Relaxed structures from a DFT study of interstitial Cr in ZnTe (F-43m)

They can include metastable forms and reference structures, such as a clean host or a free molecule. Learned potentials proposed many of the starting structures, and made any amorphous part.

A periodic cell (CrTe27Zn27, charge +1, net moment 5 μB), relaxed in HSE06:
55
Lattice="9.1221 0 -9.1221 0 9.1221 -9.1221 9.1221 9.1221 0" pbc="T T T"
Te 10.652 10.639 -16.731
Te 13.689 13.675 -16.728
Te 16.734 16.717 -16.721
Zn 6.103 9.106 -15.196
Zn 9.122 12.125 -15.205
Zn 12.202 15.209 -15.205
Te 10.644 7.595 -13.685
Te 7.596 10.638 -13.678
Te 13.677 10.639 -13.69
Te 10.6 13.718 -13.726
Te 16.734 13.682 -13.686
Te 13.689 16.724 -13.678
Zn 6.103 6.089 -12.181
Zn 3.049 9.13 -12.159
Zn 9.111 9.104 -12.182
Zn 12.08 12.25 -12.243
Zn 9.12 15.212 -12.127
Te 10.633 10.638 -10.651
Te 10.65 4.552 -10.643
Te 7.596 7.601 -10.644
Te 13.682 7.594 -10.642
Te 4.564 10.639 -10.643
Te 16.735 10.64 -10.636
Cr 13.666 10.652 -10.637
Te 7.598 13.676 -10.642
Te 13.685 13.686 -10.643
Te 10.652 16.725 -10.643
Zn 9.124 6.083 -9.158
Zn 3.027 6.092 -9.105
Zn 0.015 9.109 -9.106
Zn 6.078 9.13 -9.126
Zn 3.05 12.164 -9.126
Zn 9.114 12.183 -9.104
Zn 6.101 15.202 -9.104
Zn 6.16 3.122 -9.046
Zn 12.081 9.051 -9.043
Te 7.641 4.595 -7.562
Te 4.563 7.602 -7.608
Te 10.608 7.564 -7.569
Te 7.598 10.64 -7.606
Te 13.69 10.639 -7.596
Te 10.645 13.68 -7.601
Zn 3.028 3.058 -6.073
Zn 0.008 6.084 -6.081
Zn 6.048 6.086 -6.078
Zn 3.027 9.107 -6.091
Zn 9.122 9.16 -6.077
Zn 6.101 12.183 -6.085
Te 4.562 4.552 -4.556
Te 7.629 7.569 -4.59
Te 10.65 10.639 -4.556
Zn 0.012 3.058 -3.054
Zn 3.028 6.076 -3.055
Zn 6.156 9.058 -3.111
Zn 6.077 3.041 -3.035

A periodic cell (CrTe27Zn27, charge +1, net moment 5 μB), relaxed in DD-RSH-CAM:
55
Lattice="9.1221 0 -9.1221 0 9.1221 -9.1221 9.1221 9.1221 0" pbc="T T T"
Te 10.653 10.64 -16.731
Te 13.689 13.675 -16.728
Te 16.734 16.717 -16.721
Zn 6.101 9.107 -15.197
Zn 9.123 12.12 -15.205
Zn 12.205 15.209 -15.205
Te 10.644 7.596 -13.685
Te 7.595 10.638 -13.678
Te 13.677 10.64 -13.687
Te 10.595 13.723 -13.731
Te 16.734 13.682 -13.686
Te 13.689 16.725 -13.677
Zn 12.072 12.257 -12.251
Zn 6.102 6.087 -12.18
Zn 3.049 9.129 -12.159
Zn 9.112 9.105 -12.18
Zn 9.12 15.212 -12.124
Te 10.65 4.552 -10.643
Te 7.596 7.601 -10.643
Te 13.682 7.596 -10.642
Te 4.564 10.64 -10.643
Te 10.634 10.639 -10.65
Te 16.731 10.641 -10.636
Cr 13.668 10.652 -10.638
Te 7.598 13.676 -10.642
Te 13.684 13.684 -10.643
Te 10.652 16.725 -10.643
Zn 9.124 6.083 -9.161
Zn 3.029 6.089 -9.107
Zn 0.013 9.11 -9.108
Zn 6.078 9.129 -9.126
Zn 3.05 12.164 -9.126
Zn 9.115 12.182 -9.105
Zn 6.101 15.202 -9.105
Zn 6.168 3.131 -9.037
Zn 12.073 9.044 -9.037
Te 7.646 4.599 -7.557
Te 4.563 7.602 -7.608
Te 10.605 7.56 -7.566
Te 7.597 10.64 -7.606
Te 13.688 10.639 -7.598
Te 10.645 13.68 -7.601
Zn 3.03 3.057 -6.074
Zn 0.009 6.083 -6.081
Zn 6.046 6.086 -6.078
Zn 3.029 9.108 -6.089
Zn 9.122 9.162 -6.077
Zn 6.1 12.181 -6.084
Te 4.562 4.553 -4.556
Te 7.632 7.565 -4.593
Te 10.651 10.64 -4.555
Zn 0.011 3.056 -3.053
Zn 3.029 6.077 -3.054
Zn 6.163 9.049 -3.119
Zn 6.078 3.041 -3.035
